Orthorhombic Pb2Sn2SSe3 from first principles

The starting structure is that of PbSe (Fm-3m), with 1/2 of the Pb replaced by Sn and 1/4 of the Se replaced by S in one ordered arrangement.

Method
Structure relaxed by r2SCAN in our DFT code. Relaxed separately: PBEsol (our DFT code), r2SCAN+SOC (our DFT code) and the machine-learned potential PET-OMat-S.

Computing times, on virtual CPUs of a shared AMD EPYC server
Method | k-points | One run
r2SCAN (our DFT code) | 6×4×3 | 56 s on 1 CPU
r2SCAN (VASP) | 6×4×3 | not given
PBEsol (our DFT code) | 6×4×3 | 32 s on 1 CPU
r2SCAN+SOC (our DFT code) | 6×4×3 | 62 s on 2 CPUs
PET-OMat-S | n/a | under 1 s on 1 CPU
One run is the wall time to compute the 8-atom cell from scratch, at fixed geometry with those k-points, plus any analysis of its bands, orbitals and charges, which differs between methods.

The formation energy's elemental references include the S8 molecule.

Structure
The crystal is orthorhombic (Pmm2). Its primitive cell in POSCAR format:
Pb2Sn2SSe3
1.0
0 4.2532 0
6.0832 0 0
0 0 -8.6529
S Se Sn Pb
1 3 2 2
Direct
0.5 0 0.2301
0 0.5 0.0013
0.5 0 0.7427
0 0.5 0.4853
0 0 0.023
0.5 0.5 0.2534
0.5 0.5 0.758
0 0 0.5061

Sn has 2 S at 2.78 to 3.05 and 4 Se at 2.92 to 3.23 Å.

Properties
Band gap (eV): r2SCAN gives 0.13, PBEsol gives 0.00, r2SCAN+SOC gives 0.00
Formation energy (eV/atom): r2SCAN gives −0.533, PBEsol gives −0.488, r2SCAN+SOC gives −0.478, PET-OMat-S gives −0.489
Volume per atom (Å³): r2SCAN gives 27.98, PBEsol gives 26.62, r2SCAN+SOC gives 27.88, PET-OMat-S gives 28.38
Highest TO phonon at Γ (cm⁻¹): r2SCAN gives 194, PBEsol gives 179, PET-OMat-S gives 182

The r2SCAN gap is so narrow that the bands may be crossed or inverted.

Stability
The polar vibrations of monochalcogenides of Ge, Sn or Pb are sensitive to the pseudopotential, the basis and, with a narrow gap or none, the k-mesh. Under one functional, two programs can differ on them by tens of cm⁻¹, and even on whether the cell is stable, so a difference between methods needn't come from the functional. At 0 K, r2SCAN finds it unstable, with imaginary vibration at the zone centre (down to 110i cm⁻¹).